Relaxed structures from a DFT study of vanadium (V, which isn't a vacancy) on Zn's site in ZnInGaO4 (R3m)

They can include metastable forms and reference structures, such as a clean host or a free molecule. Learned potentials proposed many of the starting structures, and made any amorphous part.

A periodic cell (Ga9In9O36VZn8, charge +3), relaxed in r2SCAN:
63
Lattice="-4.966 -8.6013 0 4.966 -8.6013 0 -1.6553 -4.7785 8.5883" pbc="T T T"
Zn -0.012 -11.462 0.006
Zn -3.24 -5.706 0.033
Zn -1.646 -2.943 0.034
O -0.011 -15.502 0.381
O -3.486 -9.455 0.401
O 3.489 -9.44 0.375
O -1.663 -12.405 0.553
O 1.635 -12.413 0.563
O -0.023 -9.561 0.553
O -1.625 -6.689 0.563
O 1.628 -6.675 0.554
O 0.013 -3.852 0.563
O 0.005 -17.208 2.351
O -1.587 -14.365 2.369
O 1.601 -14.371 2.396
O -3.313 -11.404 2.433
O 3.314 -11.402 2.393
O -1.711 -8.63 2.436
O 1.715 -8.646 2.369
Ga -1.649 -12.422 2.517
Ga 1.652 -12.421 2.528
Ga 0.002 -9.562 2.518
Ga -1.657 -6.697 2.524
Ga 1.679 -6.703 2.504
Ga 0.006 -3.817 2.524
O 0.008 -11.472 2.562
O 0.008 -5.738 2.592
Ga -0.004 -15.307 2.663
Ga -3.318 -9.552 2.695
Ga 3.321 -9.546 2.668
O -3.242 -15.333 4.43
O -1.619 -18.126 4.533
O -0.01 -15.341 4.53
O -1.696 -12.46 4.452
O 1.733 -12.468 4.482
O -5.009 -12.395 4.485
O 0.012 -9.503 4.453
O -1.701 -6.666 4.486
O -3.359 -9.529 4.564
In 0.049 -5.761 5.407
In -0.005 -11.465 5.473
In 1.619 -14.354 5.563
In -1.67 -14.336 5.589
In -3.317 -11.478 5.589
In 3.31 -11.429 5.566
In -1.65 -8.59 5.589
In 1.649 -8.589 5.593
In -0.007 -17.198 5.712
O -1.68 -16.23 6.645
O -3.363 -13.401 6.601
O 0.008 -13.362 6.606
O -1.642 -10.52 6.579
O 1.645 -10.53 6.607
O -0.008 -7.588 6.603
O -4.987 -10.545 6.672
O -3.293 -7.609 6.672
O -1.646 -4.785 6.81
Zn -1.654 -10.514 8.536
V -6.616 -13.382 8.585
Zn -3.269 -13.344 8.557
Zn -0.086 -13.328 8.565
Zn 1.571 -10.468 8.568
Zn -0.01 -7.705 8.558

A periodic cell (Ga9In9O36VZn8, charge +1, atomic moments summing to 1.9 μB), relaxed in r2SCAN:
63
Lattice="-4.966 -8.6013 0 4.966 -8.6013 0 -1.6553 -4.7785 8.5883" pbc="T T T"
Zn -3.282 -5.715 0.008
Zn -1.657 -2.902 0.01
V -0.004 -17.2 0.129
O -0.015 -15.316 0.514
O -3.333 -9.543 0.517
O 3.322 -9.532 0.515
O -1.655 -12.416 0.553
O 1.635 -12.413 0.55
O -0.007 -9.563 0.553
O -1.644 -6.689 0.554
O 1.645 -6.684 0.551
O 0.005 -3.835 0.554
O 0.01 -17.207 2.333
O 1.645 -14.339 2.449
O -1.642 -14.339 2.478
Ga -1.651 -12.423 2.519
Ga 1.653 -12.423 2.526
O -3.31 -11.459 2.484
O 0.005 -11.471 2.533
O 3.308 -11.457 2.45
Ga 0.001 -9.561 2.52
O -1.664 -8.607 2.485
O 1.665 -8.61 2.479
Ga -1.652 -6.688 2.527
Ga 1.657 -6.69 2.518
O 0.002 -5.735 2.527
Ga 0 -3.827 2.526
Ga 0 -15.28 2.558
Ga -3.295 -9.567 2.564
Ga 3.301 -9.562 2.556
O -1.624 -18.151 4.473
O -3.304 -15.295 4.465
O 0.01 -15.321 4.473
O -4.988 -12.415 4.482
O -1.667 -12.431 4.463
O 1.688 -12.445 4.48
O -3.34 -9.541 4.483
O -0.002 -9.543 4.463
O -1.675 -6.675 4.482
In -1.659 -14.333 5.541
In -0.002 -11.468 5.516
In 1.652 -8.598 5.541
In -0.004 -5.732 5.548
In -0.001 -17.2 5.612
In 1.656 -14.334 5.588
In -3.313 -11.471 5.552
In 3.308 -11.47 5.586
In -1.657 -8.595 5.554
O -1.669 -16.238 6.606
O -3.316 -13.381 6.602
O -0.011 -13.374 6.598
O -4.966 -10.517 6.628
O -1.657 -10.51 6.588
O 1.645 -10.505 6.597
O -3.308 -7.642 6.631
O -0.002 -7.639 6.603
O -1.654 -4.779 6.71
Zn -1.665 -16.244 8.567
Zn -3.286 -13.363 8.565
Zn -0.04 -13.359 8.564
Zn -1.657 -10.514 8.554
Zn 1.617 -10.489 8.563
Zn -0.004 -7.674 8.566

A periodic cell (Ga9In9O36VZn8, charge +2, atomic moments summing to 0.9 μB), relaxed in r2SCAN:
63
Lattice="-4.966 -8.6013 0 4.966 -8.6013 0 -1.6553 -4.7785 8.5883" pbc="T T T"
Zn -3.282 -5.721 0.033
Zn -1.658 -2.91 0.029
V -4.944 -8.633 0.097
O -3.397 -9.489 0.423
O -0.035 -15.424 0.482
O 3.397 -9.456 0.452
O -1.654 -12.409 0.553
O 1.631 -12.415 0.558
O -0.01 -9.56 0.553
O -1.636 -6.686 0.558
O 1.631 -6.677 0.552
O 0.006 -3.839 0.558
O 0.018 -17.23 2.327
O 1.626 -14.351 2.418
O -1.622 -14.348 2.426
O -3.312 -11.425 2.444
O 3.309 -11.43 2.408
O 1.691 -8.626 2.423
Ga -1.65 -12.421 2.518
Ga 1.652 -12.422 2.531
Ga 0.003 -9.559 2.519
O -1.69 -8.619 2.452
Ga -1.655 -6.689 2.525
Ga 1.661 -6.693 2.509
Ga 0 -3.819 2.526
Ga -0.002 -15.294 2.585
O 0.007 -11.469 2.551
Ga -3.297 -9.563 2.641
Ga 3.308 -9.559 2.613
O 0 -5.731 2.564
O -3.278 -15.316 4.444
O -1.62 -18.146 4.503
O 0.005 -15.34 4.483
O 1.716 -12.458 4.485
O -5 -12.401 4.485
O -1.686 -12.441 4.454
O -3.348 -9.536 4.525
O 0.003 -9.519 4.457
O -1.687 -6.672 4.485
In -1.665 -14.34 5.547
In -0.003 -11.464 5.489
In 0.02 -5.745 5.477
In 1.642 -14.346 5.58
In -3.318 -11.473 5.575
In 3.31 -11.457 5.599
In -1.654 -8.591 5.575
In 1.652 -8.591 5.565
In -0.005 -17.201 5.66
O -1.671 -16.233 6.622
O -3.337 -13.391 6.595
O -0.007 -13.371 6.59
O -1.649 -10.515 6.583
O 1.642 -10.514 6.605
O -0.006 -7.611 6.604
O -4.977 -10.529 6.661
O -3.304 -7.625 6.658
O -1.65 -4.785 6.789
Zn -3.261 -13.345 8.549
Zn -1.657 -10.51 8.541
Zn -1.663 -16.239 8.578
Zn -0.055 -13.343 8.559
Zn 1.601 -10.485 8.573
Zn -0.004 -7.698 8.56

A periodic cell (Ga25In25O100VZn24, charge +3), relaxed in r2SCAN:
175
Lattice="-8.2766 -4.7785 8.5883 0 9.557 8.5883 -8.2766 4.7785 -8.5883" pbc="T T T"
O -8.269 4.773 -6.212
Ga -9.908 3.826 -5.86
Ga -6.628 3.826 -5.869
Ga -8.268 6.667 -5.862
O -9.878 3.845 -4.001
O -6.66 3.845 -4.007
O -8.27 6.631 -4.002
In -13.226 1.915 -3.062
In -8.271 10.495 -3.062
In -9.92 1.895 -2.954
In -6.619 1.895 -2.958
In -3.313 1.912 -3.05
In -11.587 4.784 -2.952
In -4.951 4.783 -2.958
In -9.937 7.642 -2.952
In -6.602 7.642 -2.954
In -8.268 4.773 -2.814
O -8.268 2.83 -1.896
O -11.597 2.852 -1.949
O -4.943 2.853 -1.949
O -9.951 5.745 -1.895
O -6.585 5.744 -1.896
O -8.269 8.616 -1.95
Zn -13.143 0.036 -0.042
Zn -3.389 0.034 -0.028
Zn -14.807 2.924 -0.038
Zn -11.568 2.874 0.023
Zn -4.974 2.871 0.022
Zn -1.723 2.916 -0.027
Zn -8.273 8.579 0.022
Zn -9.936 11.36 -0.038
Zn -6.603 11.363 -0.042
Zn -8.27 2.847 0.078
Zn -9.943 5.74 0.08
Zn -6.601 5.738 0.078
O -13.247 1.899 0.56
O -9.943 1.885 0.57
O -6.598 1.884 0.572
O -3.293 1.901 0.562
O -11.614 4.774 0.57
O -8.272 4.776 0.566
O -4.931 4.772 0.572
O -9.942 7.67 0.57
O -6.604 7.668 0.57
O -8.269 10.521 0.56
O -13.31 -0.044 2.421
O -3.227 -0.046 2.419
O -14.964 2.819 2.417
O -1.575 2.817 2.418
O -9.924 11.549 2.416
O -6.618 11.548 2.421
Ga -11.592 -0.971 2.536
Ga -8.272 -0.954 2.525
Ga -4.952 -0.971 2.537
O -9.944 -0.015 2.511
O -6.6 -0.016 2.514
Ga -13.259 1.896 2.536
Ga -9.937 1.902 2.534
Ga -6.607 1.901 2.535
Ga -3.282 1.894 2.539
O -11.61 2.849 2.51
O -4.932 2.847 2.516
O -8.271 2.855 2.496
Ga -14.909 4.774 2.535
Ga -11.594 4.772 2.535
Ga -8.273 4.776 2.536
Ga -4.95 4.77 2.535
Ga -1.635 4.773 2.536
O -13.257 5.724 2.511
O -9.935 5.736 2.493
O -6.608 5.735 2.496
O -3.286 5.723 2.514
Ga -13.237 7.642 2.526
Ga -3.31 7.641 2.525
Ga -9.93 7.654 2.535
Ga -6.616 7.654 2.534
O -11.586 8.619 2.511
O -8.273 8.629 2.51
O -4.959 8.619 2.511
Ga -11.589 10.524 2.535
Ga -8.272 10.534 2.536
Ga -4.955 10.524 2.536
O -11.618 -0.938 4.482
O -8.272 -0.916 4.473
O -4.917 -0.932 4.48
O -13.279 1.883 4.473
O -9.933 1.914 4.475
O -6.611 1.915 4.476
O -3.261 1.882 4.474
O -14.891 4.726 4.479
O -1.652 4.724 4.48
O -11.58 4.767 4.475
O -8.274 4.776 4.472
O -4.964 4.767 4.476
O -13.201 7.621 4.473
O -9.919 7.644 4.475
O -6.624 7.645 4.475
O -3.343 7.62 4.473
O -11.538 10.533 4.479
O -4.997 10.53 4.482
O -8.271 10.557 4.473
In -8.27 -2.805 5.493
In -9.932 0.017 5.549
In -6.609 0.02 5.545
In -11.582 2.864 5.545
In -4.96 2.863 5.543
In -13.222 5.714 5.543
In -3.322 5.713 5.545
In -14.837 8.566 5.492
In -11.56 8.593 5.543
In -8.271 8.597 5.545
In -4.981 8.592 5.548
In -1.706 8.564 5.494
In -8.272 2.871 5.55
In -9.922 5.728 5.553
In -6.623 5.728 5.55
O -9.914 -1.918 6.61
O -6.62 -1.913 6.601
O -11.568 0.964 6.63
O -8.27 0.958 6.61
O -4.973 0.965 6.632
O -13.22 3.825 6.63
O -9.928 3.819 6.61
O -6.616 3.819 6.609
O -3.323 3.823 6.631
O -14.891 6.692 6.599
O -11.58 6.685 6.608
O -8.272 6.687 6.61
O -4.965 6.683 6.61
O -1.653 6.689 6.601
O -13.241 9.549 6.599
O -9.923 9.535 6.63
O -6.62 9.535 6.63
O -3.297 9.544 6.609
Zn -11.565 0.97 8.601
Zn -8.273 0.992 8.565
Zn -4.979 0.972 8.604
Zn -13.214 3.825 8.602
Zn -9.92 3.826 8.568
Zn -6.628 3.826 8.562
Zn -3.332 3.825 8.604
Zn -11.55 6.668 8.564
Zn -8.273 6.677 8.568
Zn -4.995 6.668 8.565
Zn -9.92 9.53 8.602
Zn -6.622 9.53 8.601
O -8.265 -3.084 8.942
O -15.069 8.7 8.942
O -1.462 8.699 8.94
O -9.897 -0.006 9.159
O -6.648 -0.005 9.157
O -11.563 2.874 9.16
O -8.271 2.878 9.169
O -4.985 2.878 9.162
O -9.917 5.725 9.168
O -6.628 5.724 9.169
O -13.224 5.757 9.156
O -3.32 5.759 9.157
O -11.599 8.574 9.156
O -8.271 8.576 9.16
O -4.944 8.574 9.159
Ga -8.273 2.878 11.124
Ga -9.917 5.725 11.124
Ga -6.628 5.725 11.124
O -11.565 6.676 11.149
O -8.271 0.974 11.155
O -9.927 3.82 11.161
O -6.617 3.82 11.17
O -8.272 6.687 11.161
O -4.979 6.676 11.155
O -8.273 2.9 13.121
O -9.896 5.713 13.122
O -6.648 5.714 13.121
O -8.266 4.773 15.372
V -8.267 4.772 17.129

A periodic cell (Ga25In25O100VZn24, charge +1, atomic moments summing to 1.9 μB), relaxed in r2SCAN:
175
Lattice="-8.2766 -4.7785 8.5883 0 9.557 8.5883 -8.2766 4.7785 -8.5883" pbc="T T T"
V -8.276 4.779 -8.461
O -8.276 4.778 -6.254
Ga -9.949 3.813 -6.025
Ga -6.604 3.813 -6.023
Ga -8.277 6.71 -6.025
O -9.899 3.842 -4.109
O -6.655 3.842 -4.108
O -8.277 6.652 -4.109
In -13.243 1.914 -3.04
In -9.93 1.911 -3.025
In -6.625 1.911 -3.024
In -3.314 1.913 -3.041
In -11.588 4.782 -3.025
In -8.277 4.779 -2.965
In -4.967 4.782 -3.023
In -9.935 7.644 -3.025
In -6.62 7.644 -3.025
In -8.279 10.512 -3.04
O -11.584 2.869 -1.976
O -8.278 2.859 -1.957
O -4.97 2.869 -1.975
O -9.94 5.739 -1.957
O -6.615 5.739 -1.957
O -8.277 8.597 -1.975
Zn -13.202 0.009 -0.018
Zn -3.353 0.011 -0.015
Zn -14.867 2.9 -0.013
Zn -11.582 2.87 -0.004
Zn -8.276 2.861 0.014
Zn -4.971 2.87 -0.003
Zn -1.686 2.898 -0.015
Zn -9.937 5.737 0.014
Zn -6.616 5.737 0.014
Zn -8.277 8.595 -0.003
Zn -9.945 11.425 -0.013
Zn -6.609 11.429 -0.018
O -13.249 1.906 0.558
O -9.937 1.905 0.562
O -6.616 1.905 0.562
O -3.304 1.908 0.56
O -11.596 4.777 0.561
O -8.277 4.779 0.559
O -4.958 4.777 0.562
O -9.935 7.653 0.561
O -6.619 7.653 0.562
O -8.275 10.52 0.558
Ga -11.583 -0.96 2.532
Ga -8.277 -0.957 2.532
Ga -4.971 -0.961 2.533
O -13.252 -0.009 2.49
O -9.933 -0.003 2.517
O -6.619 -0.002 2.516
O -3.302 -0.009 2.491
Ga -13.245 1.909 2.532
Ga -9.933 1.911 2.531
Ga -6.62 1.911 2.532
Ga -3.308 1.91 2.533
O -14.91 2.864 2.483
O -11.594 2.862 2.51
O -8.276 2.865 2.513
O -4.959 2.863 2.511
O -1.643 2.864 2.491
Ga -14.899 4.786 2.532
Ga -11.588 4.777 2.531
Ga -8.277 4.778 2.532
Ga -4.964 4.777 2.532
Ga -1.653 4.785 2.533
O -13.244 5.733 2.516
O -9.933 5.735 2.512
O -6.619 5.734 2.513
O -3.308 5.734 2.516
Ga -13.243 7.646 2.532
Ga -9.931 7.647 2.531
Ga -6.622 7.647 2.531
Ga -3.31 7.646 2.532
O -11.588 8.603 2.516
O -8.276 8.609 2.51
O -4.965 8.604 2.517
Ga -11.594 10.51 2.532
Ga -8.276 10.516 2.532
Ga -4.96 10.511 2.532
O -9.935 11.48 2.483
O -6.618 11.481 2.49
O -11.598 -0.953 4.481
O -8.277 -0.958 4.486
O -4.958 -0.953 4.482
O -13.253 1.907 4.478
O -9.935 1.912 4.482
O -6.62 1.913 4.483
O -3.302 1.906 4.479
O -14.902 4.769 4.481
O -11.588 4.776 4.482
O -8.277 4.779 4.482
O -4.966 4.776 4.483
O -1.654 4.77 4.482
O -13.245 7.647 4.485
O -9.931 7.647 4.482
O -6.624 7.648 4.482
O -3.309 7.647 4.486
O -11.581 10.521 4.481
O -8.278 10.524 4.478
O -4.974 10.52 4.481
In -8.276 -2.865 5.571
In -9.933 0.005 5.551
In -6.622 0.004 5.552
In -11.587 2.868 5.557
In -8.278 2.869 5.557
In -4.967 2.868 5.557
In -13.239 5.732 5.551
In -9.931 5.734 5.557
In -6.624 5.734 5.557
In -3.314 5.733 5.553
In -14.897 8.6 5.564
In -11.584 8.599 5.551
In -8.277 8.6 5.557
In -4.971 8.6 5.551
In -1.657 8.599 5.571
O -9.935 -1.913 6.618
O -6.62 -1.912 6.618
O -11.588 0.955 6.617
O -8.277 0.953 6.615
O -4.967 0.954 6.618
O -13.245 3.824 6.617
O -9.934 3.823 6.617
O -6.621 3.822 6.617
O -3.31 3.824 6.618
O -14.901 6.689 6.615
O -11.591 6.692 6.615
O -8.278 6.691 6.617
O -4.964 6.691 6.615
O -1.654 6.689 6.618
O -13.244 9.56 6.615
O -9.935 9.558 6.616
O -6.622 9.558 6.617
O -3.311 9.56 6.618
Zn -11.585 0.963 8.586
Zn -8.278 0.972 8.581
Zn -4.968 0.964 8.586
Zn -13.236 3.821 8.586
Zn -9.929 3.825 8.585
Zn -6.626 3.825 8.585
Zn -3.319 3.82 8.586
Zn -11.575 6.682 8.581
Zn -8.278 6.686 8.585
Zn -4.981 6.682 8.581
Zn -9.927 9.552 8.586
Zn -6.627 9.551 8.586
O -8.278 -2.893 9.117
O -14.919 8.614 9.115
O -1.634 8.615 9.117
O -9.925 0.004 9.152
O -6.629 0.006 9.152
O -11.583 2.87 9.153
O -8.277 2.872 9.157
O -4.972 2.87 9.154
O -13.236 5.739 9.152
O -9.929 5.732 9.157
O -6.626 5.732 9.157
O -3.32 5.738 9.152
O -11.588 8.593 9.152
O -8.277 8.596 9.153
O -4.966 8.593 9.152
O -8.276 0.963 11.113
Ga -8.277 2.874 11.124
O -9.932 3.823 11.112
O -6.621 3.822 11.116
Ga -9.925 5.73 11.124
Ga -6.628 5.731 11.124
O -11.58 6.686 11.114
O -8.276 6.69 11.112
O -4.973 6.686 11.113
O -8.278 2.886 13.088
O -9.916 5.724 13.089
O -6.639 5.726 13.088
O -8.277 4.779 15.319

A periodic cell (Ga25In25O100VZn24, charge +2, atomic moments summing to 0.9 μB), relaxed in r2SCAN:
175
Lattice="-8.2766 -4.7785 8.5883 0 9.557 8.5883 -8.2766 4.7785 -8.5883" pbc="T T T"
V -8.255 4.749 -8.497
O -8.257 4.752 -6.253
Ga -9.936 3.823 -5.961
Ga -8.276 6.695 -5.992
Ga -6.609 3.821 -5.925
O -9.891 3.847 -4.069
O -8.276 6.64 -4.088
O -6.655 3.845 -4.046
In -13.238 1.921 -3.052
In -3.32 1.921 -3.053
In -9.927 1.91 -2.992
In -6.626 1.906 -2.98
In -11.592 4.789 -2.996
In -4.96 4.791 -2.98
In -9.939 7.647 -3.009
In -6.617 7.646 -3.007
In -8.28 10.51 -3.044
In -8.279 4.785 -2.898
O -11.59 2.87 -1.968
O -4.963 2.868 -1.961
O -8.278 8.602 -1.973
O -8.28 2.853 -1.93
O -9.949 5.75 -1.936
O -6.608 5.752 -1.932
Zn -13.159 0.041 -0.039
Zn -3.379 0.036 -0.03
Zn -14.861 2.906 -0.011
Zn -11.576 2.881 0.006
Zn -8.278 2.86 0.046
Zn -4.98 2.879 0.011
Zn -1.699 2.903 -0.018
Zn -9.944 5.745 0.04
Zn -6.612 5.745 0.043
Zn -8.278 8.592 0
Zn -9.947 11.412 -0.007
Zn -6.605 11.401 -0.025
O -13.249 1.914 0.557
O -9.944 1.898 0.564
O -6.613 1.898 0.565
O -3.308 1.915 0.561
O -11.606 4.783 0.564
O -8.278 4.784 0.56
O -4.949 4.784 0.565
O -9.94 7.667 0.564
O -6.614 7.668 0.564
O -8.274 10.525 0.553
O -13.284 -0.024 2.447
O -9.935 11.516 2.431
O -6.617 11.525 2.434
Ga -11.585 -0.963 2.532
Ga -8.276 -0.957 2.533
Ga -4.967 -0.962 2.533
O -9.937 -0.006 2.514
O -6.615 -0.006 2.514
O -3.276 -0.02 2.461
Ga -13.249 1.91 2.53
Ga -9.936 1.909 2.531
Ga -6.618 1.909 2.532
Ga -3.305 1.911 2.53
O -14.928 2.855 2.458
O -11.599 2.862 2.507
O -8.277 2.865 2.497
O -4.956 2.863 2.51
O -1.624 2.855 2.467
Ga -14.906 4.788 2.533
Ga -11.592 4.78 2.53
Ga -8.277 4.782 2.531
Ga -4.961 4.781 2.532
Ga -1.648 4.787 2.534
O -13.252 5.734 2.512
O -9.935 5.74 2.5
O -6.618 5.74 2.5
O -3.301 5.735 2.512
Ga -13.244 7.648 2.529
Ga -3.308 7.649 2.532
Ga -9.932 7.654 2.529
Ga -6.62 7.654 2.529
O -11.59 8.613 2.515
O -8.276 8.623 2.508
O -4.962 8.614 2.516
Ga -11.597 10.519 2.531
Ga -8.275 10.527 2.528
Ga -4.955 10.52 2.531
O -11.616 -0.936 4.478
O -8.278 -0.943 4.486
O -4.945 -0.939 4.481
O -13.266 1.895 4.47
O -9.937 1.918 4.475
O -6.62 1.917 4.477
O -3.291 1.899 4.471
O -14.901 4.758 4.48
O -11.587 4.776 4.475
O -8.278 4.781 4.473
O -4.968 4.778 4.477
O -1.656 4.761 4.482
O -13.231 7.64 4.48
O -3.321 7.642 4.484
O -9.925 7.65 4.474
O -6.629 7.651 4.473
O -11.56 10.534 4.474
O -4.998 10.535 4.475
O -8.275 10.551 4.466
In -9.935 0.016 5.545
In -6.621 0.015 5.55
In -11.586 2.871 5.547
In -8.279 2.875 5.548
In -4.969 2.871 5.547
In -13.233 5.729 5.544
In -9.928 5.734 5.549
In -6.627 5.735 5.547
In -14.876 8.591 5.541
In -11.574 8.6 5.536
In -8.277 8.602 5.545
In -4.98 8.6 5.538
In -8.278 -2.839 5.562
In -3.321 5.73 5.55
In -1.679 8.591 5.559
O -9.938 -1.905 6.613
O -6.621 -1.908 6.622
O -11.579 0.969 6.624
O -8.279 0.963 6.611
O -4.973 0.966 6.622
O -13.237 3.826 6.617
O -9.933 3.827 6.612
O -6.623 3.826 6.609
O -3.318 3.825 6.618
O -14.897 6.694 6.61
O -11.585 6.693 6.607
O -8.278 6.693 6.611
O -4.972 6.693 6.609
O -1.658 6.693 6.625
O -6.627 9.548 6.621
O -13.237 9.561 6.599
O -9.929 9.551 6.616
O -3.322 9.564 6.604
Zn -11.574 0.971 8.596
Zn -8.279 0.989 8.573
Zn -4.98 0.97 8.592
Zn -13.226 3.825 8.588
Zn -9.926 3.829 8.576
Zn -6.628 3.828 8.571
Zn -3.327 3.826 8.588
Zn -11.558 6.678 8.568
Zn -8.277 6.684 8.574
Zn -4.996 6.68 8.57
Zn -9.921 9.546 8.589
Zn -6.629 9.544 8.593
O -14.984 8.68 8.982
O -1.568 8.702 9.042
O -8.295 -2.995 9.082
O -9.911 0.001 9.154
O -6.645 0.004 9.153
O -11.576 2.877 9.157
O -8.276 2.881 9.161
O -4.979 2.877 9.156
O -9.924 5.733 9.161
O -6.63 5.73 9.16
O -13.227 5.752 9.151
O -3.329 5.751 9.151
O -11.592 8.587 9.152
O -8.277 8.589 9.157
O -4.958 8.587 9.154
O -8.277 0.977 11.133
Ga -8.277 2.881 11.127
O -9.929 3.827 11.128
O -6.623 3.826 11.134
Ga -9.921 5.73 11.129
Ga -6.633 5.73 11.126
O -11.57 6.685 11.134
O -8.277 6.689 11.128
O -4.983 6.684 11.136
O -8.281 2.899 13.111
O -9.907 5.722 13.112
O -6.65 5.724 13.11
O -8.281 4.785 15.386

A periodic cell (Ga9In9O36VZn8, charge +3), relaxed in HSE06:
63
Lattice="-4.966 -8.6013 0 4.966 -8.6013 0 -1.6553 -4.7785 8.5883" pbc="T T T"
Zn -0.015 -11.46 0.008
Zn -3.238 -5.71 0.021
Zn -1.64 -2.943 0.021
O -0.011 -15.531 0.347
O 3.514 -9.428 0.343
O -3.511 -9.441 0.359
O -1.673 -12.411 0.564
O 1.646 -12.419 0.568
O -0.021 -9.549 0.564
O -1.631 -6.691 0.571
O 1.636 -6.68 0.557
O 0.012 -3.845 0.571
O 0.003 -17.206 2.384
O -1.58 -14.37 2.391
O 1.592 -14.375 2.416
O 3.313 -11.393 2.414
O 1.724 -8.65 2.39
Ga -1.649 -12.421 2.524
Ga 1.65 -12.421 2.529
O 0.009 -11.473 2.547
O -3.318 -11.396 2.451
Ga 0.001 -9.564 2.525
O -1.722 -8.631 2.453
Ga -1.662 -6.697 2.527
Ga 1.681 -6.705 2.501
Ga 0.003 -3.813 2.528
O 0.007 -5.738 2.574
Ga -0.005 -15.312 2.695
Ga -3.326 -9.548 2.723
Ga 3.326 -9.543 2.698
O -3.245 -15.33 4.431
O -1.69 -12.453 4.456
O 1.726 -12.465 4.487
O -5.01 -12.406 4.493
O 0.008 -9.512 4.457
O -1.693 -6.661 4.493
O -1.617 -18.123 4.554
O -0.012 -15.343 4.552
O -3.357 -9.531 4.582
In 0.056 -5.766 5.401
In -0.006 -11.464 5.483
In 1.618 -14.355 5.555
In -1.667 -14.334 5.584
In -3.315 -11.479 5.585
In 3.309 -11.427 5.557
In -1.648 -8.591 5.585
In 1.648 -8.592 5.586
In -0.005 -17.199 5.726
O -1.684 -16.229 6.641
O -3.354 -13.401 6.584
O 0.006 -13.363 6.59
O -1.643 -10.519 6.578
O 1.644 -10.526 6.591
O -0.003 -7.595 6.585
O -4.984 -10.547 6.657
O -3.289 -7.611 6.657
O -1.654 -4.779 6.791
Zn -3.266 -13.338 8.545
Zn -1.655 -10.514 8.545
Zn -0.015 -7.706 8.546
V -1.653 -4.78 8.532
Zn -0.083 -13.326 8.552
Zn 1.566 -10.469 8.553

A periodic cell (Ga9In9O36VZn8, charge +2, net moment 1 μB), relaxed in HSE06:
63
Lattice="-4.966 -8.6013 0 4.966 -8.6013 0 -1.6553 -4.7785 8.5883" pbc="T T T"
Zn -3.278 -5.719 0.022
Zn -1.656 -2.911 0.019
V -4.942 -8.634 0.089
O -3.42 -9.48 0.403
O 3.419 -9.447 0.445
O -0.028 -15.444 0.48
O -1.656 -12.419 0.557
O 1.637 -12.416 0.562
O -0.007 -9.555 0.557
O -1.641 -6.689 0.565
O 1.638 -6.681 0.554
O 0.006 -3.832 0.565
O 0.018 -17.23 2.33
O 1.623 -14.35 2.435
O -1.62 -14.349 2.441
O 3.307 -11.426 2.426
O 1.691 -8.627 2.438
Ga -1.65 -12.421 2.521
Ga 1.652 -12.421 2.534
O 0.007 -11.47 2.545
O -3.314 -11.421 2.457
Ga 0.001 -9.561 2.522
O -1.698 -8.621 2.464
Ga -1.659 -6.688 2.531
Ga 1.661 -6.693 2.51
Ga -0.004 -3.818 2.532
Ga -0.002 -15.293 2.591
Ga 3.306 -9.558 2.619
O -0.002 -5.731 2.552
Ga -3.302 -9.562 2.66
O -3.287 -15.31 4.446
O -1.619 -18.146 4.504
O 0.006 -15.338 4.486
O 1.712 -12.454 4.491
O -5.002 -12.411 4.494
O -1.683 -12.434 4.457
O -3.346 -9.537 4.536
O -0.001 -9.526 4.46
O -1.681 -6.666 4.494
In -1.663 -14.339 5.534
In -0.004 -11.464 5.494
In 0.02 -5.746 5.491
In 1.641 -14.344 5.577
In -3.317 -11.475 5.572
In 3.31 -11.457 5.594
In -1.652 -8.591 5.572
In 1.652 -8.594 5.55
In -0.006 -17.198 5.652
O -1.674 -16.232 6.608
O -3.328 -13.39 6.585
O -0.01 -13.372 6.577
O -4.975 -10.526 6.645
O -1.651 -10.513 6.581
O 1.642 -10.511 6.589
O -3.304 -7.626 6.642
O -0.001 -7.621 6.593
O -1.656 -4.778 6.799
Zn -3.26 -13.343 8.545
Zn -0.05 -13.342 8.549
Zn -1.664 -16.24 8.572
Zn -1.658 -10.509 8.551
Zn 1.607 -10.495 8.561
Zn -0.003 -7.704 8.554

A periodic cell (Ga9In9O36VZn8, charge +1, net moment 2 μB), relaxed in HSE06:
63
Lattice="-4.966 -8.6013 0 4.966 -8.6013 0 -1.6553 -4.7785 8.5883" pbc="T T T"
Zn -3.287 -5.717 0.008
Zn -1.659 -2.898 0.007
V 0.007 -17.206 0.123
O -0.011 -15.337 0.517
O -3.341 -9.54 0.517
O 3.344 -9.526 0.517
O -1.654 -12.421 0.558
O 1.64 -12.416 0.559
O -0.003 -9.561 0.557
O -1.648 -6.693 0.559
O 1.652 -6.689 0.551
O 0.005 -3.829 0.558
O 0 -17.202 2.329
O -1.645 -14.339 2.486
O 1.646 -14.338 2.467
Ga -1.653 -12.423 2.523
Ga 1.652 -12.422 2.532
O -3.313 -11.457 2.495
O 0.004 -11.47 2.538
O 3.308 -11.459 2.465
Ga 0 -9.559 2.523
O -1.665 -8.604 2.495
O 1.664 -8.607 2.485
Ga -1.653 -6.686 2.53
Ga 1.652 -6.688 2.519
O -0.001 -5.734 2.528
Ga -0.002 -3.826 2.53
Ga -0.001 -15.269 2.559
Ga -3.295 -9.565 2.558
Ga 3.291 -9.567 2.556
O -1.626 -18.149 4.469
O -3.306 -15.294 4.464
O 0.007 -15.322 4.471
O -4.987 -12.421 4.486
O -1.668 -12.43 4.469
O 1.685 -12.44 4.488
O -3.342 -9.539 4.473
O -0.001 -9.544 4.468
O -1.669 -6.673 4.487
In -1.662 -14.34 5.539
In -3.32 -11.465 5.548
In -0.004 -11.464 5.519
In -1.66 -8.597 5.548
In 1.656 -8.594 5.538
In 0.002 -5.734 5.544
In -0.003 -17.203 5.604
In 1.654 -14.339 5.575
In 3.315 -11.464 5.574
O -1.665 -16.241 6.599
O -3.318 -13.376 6.593
O -0.006 -13.376 6.586
O -4.97 -10.517 6.622
O -1.661 -10.51 6.583
O 1.651 -10.508 6.587
O -3.308 -7.639 6.619
O -0.006 -7.639 6.593
O -1.657 -4.777 6.713
Zn -1.662 -16.244 8.569
Zn -3.286 -13.368 8.564
Zn -0.032 -13.366 8.561
Zn -1.657 -10.513 8.559
Zn 1.626 -10.493 8.562
Zn 0.001 -7.674 8.564
